Relaxed structures: Hf3ZrSe8

The Zr and Hf atoms of Hf3ZrSe8 were arranged in different patterns on the sites that they share. All patterns used one cell of 24 atoms with 8 of these sites, and the atoms and the lattice relaxed.

Hf3ZrSe8 (C2/m), P-3m1 order, relaxed in r2SCAN+D3(BJ) (VASP):
{"group": "C2/m", "cell": {"a": 12.996, "b": 7.519, "c": 6.189, "beta": 90.03}, "sites": [["Hf", "2c", 0, 0, 0.5], ["Hf", "4f", 0.25, 0.25, 0.5], ["Se", "4i", 0.1667, 0, 0.2496], ["Se", "4i", 0.1682, 0.5, 0.2481], ["Se", "8j", 0.0841, 0.2477, 0.7518], ["Zr", "2d", 0, 0.5, 0.5]]}

Hf3ZrSe8 (C2/m), P-3m1 order, relaxed in PBE+D3(BJ) (GPAW):
{"group": "C2/m", "cell": {"a": 12.878, "b": 7.46, "c": 6.065, "beta": 90.05}, "sites": [["Hf", "2c", 0, 0, 0.5], ["Hf", "4f", 0.25, 0.25, 0.5], ["Se", "4i", 0.1667, 0, 0.2387], ["Se", "4i", 0.1676, 0.5, 0.2378], ["Se", "8j", 0.0837, 0.2487, 0.7621], ["Zr", "2d", 0, 0.5, 0.5]]}

Hf3ZrSe8 (P-1), relaxed in PBE+D3(BJ) (GPAW):
{"group": "P-1", "cell": {"a": 7.46, "b": 9.596, "c": 9.603, "alpha": 84.25, "beta": 67.14, "gamma": 67.13}, "sites": [["Hf", "2i", 0.1249, 0.1251, 0.3749], ["Hf", "2i", 0.1249, 0.625, 0.8751], ["Hf", "2i", 0.375, 0.375, 0.1249], ["Se", "2i", 0.0058, 0.4109, 0.8276], ["Se", "2i", 0.0074, 0.9101, 0.3278], ["Se", "2i", 0.2427, 0.3399, 0.4221], ["Se", "2i", 0.2439, 0.8383, 0.924], ["Se", "2i", 0.2547, 0.6599, 0.578], ["Se", "2i", 0.2557, 0.1611, 0.0774], ["Se", "2i", 0.4944, 0.5889, 0.1725], ["Se", "2i", 0.495, 0.0892, 0.6735], ["Zr", "2i", 0.3749, 0.875, 0.6251]]}

Hf3ZrSe8 (P2/m), relaxed in r2SCAN+D3(BJ) (VASP):
{"group": "P2/m", "cell": {"a": 8.971, "b": 3.759, "c": 8.977, "beta": 92.8}, "sites": [["Hf", "1c", 0, 0, 0.5], ["Hf", "2n", 0.2497, 0.5, 0.2509], ["Se", "2m", 0.0413, 0, 0.2086], ["Se", "2m", 0.4576, 0, 0.2945], ["Se", "2n", 0.2082, 0.5, 0.5426], ["Se", "2n", 0.2881, 0.5, 0.959], ["Zr", "1d", 0.5, 0, 0]]}

Hf3ZrSe8 (P2/m), relaxed in PBE+D3(BJ) (GPAW):
{"group": "P2/m", "cell": {"a": 8.842, "b": 3.73, "c": 8.85, "beta": 93.43}, "sites": [["Hf", "1c", 0, 0, 0.5], ["Hf", "2n", 0.2499, 0.5, 0.2502], ["Se", "2m", 0.0358, 0, 0.2028], ["Se", "2m", 0.4633, 0, 0.2988], ["Se", "2n", 0.2138, 0.5, 0.5477], ["Se", "2n", 0.2842, 0.5, 0.9531], ["Zr", "1d", 0.5, 0, 0]]}
